Relaxed structures: Ni3Al

In Ni3Al, one Al atom in 8 was replaced by Co or As. All runs used one cell of 32 atoms, in which the atoms and the lattice relaxed.

Co substituting for Al in Ni3Al (Pm-3m), 1 in 8, spin-polarized, relaxed in r2SCAN (VASP):
{"group": "Pm-3m", "cell": {"a": 7.043}, "sites": [["Al", "1b", 0.5, 0.5, 0.5], ["Al", "3c", 0, 0.5, 0.5], ["Al", "3d", 0, 0, 0.5], ["Co", "1a", 0, 0, 0], ["Ni", "12i", 0, 0.2476, 0.2476], ["Ni", "12j", 0.2495, 0.2495, 0.5]]}

Co substituting for Al in Ni3Al (Pm-3m), 1 in 8, spin-polarized, relaxed in PBEsol (VASP):
{"group": "Pm-3m", "cell": {"a": 7.026}, "sites": [["Al", "1b", 0.5, 0.5, 0.5], ["Al", "3c", 0, 0.5, 0.5], ["Al", "3d", 0, 0, 0.5], ["Co", "1a", 0, 0, 0], ["Ni", "12i", 0, 0.2471, 0.2471], ["Ni", "12j", 0.2495, 0.2495, 0.5]]}

As substituting for Al in Ni3Al (Pm-3m), 1 in 8, spin-polarized, relaxed in r2SCAN (VASP):
{"group": "Pm-3m", "cell": {"a": 7.056}, "sites": [["Al", "1b", 0.5, 0.5, 0.5], ["Al", "3c", 0, 0.5, 0.5], ["Al", "3d", 0, 0, 0.5], ["As", "1a", 0, 0, 0], ["Ni", "12i", 0, 0.2503, 0.2503], ["Ni", "12j", 0.2498, 0.2498, 0.5]]}

As substituting for Al in Ni3Al (Pm-3m), 1 in 8, spin-polarized, relaxed in PBEsol (VASP):
{"group": "Pm-3m", "cell": {"a": 7.04}, "sites": [["Al", "1b", 0.5, 0.5, 0.5], ["Al", "3c", 0, 0.5, 0.5], ["Al", "3d", 0, 0, 0.5], ["As", "1a", 0, 0, 0], ["Ni", "12i", 0, 0.2499, 0.2499], ["Ni", "12j", 0.2496, 0.2496, 0.5]]}
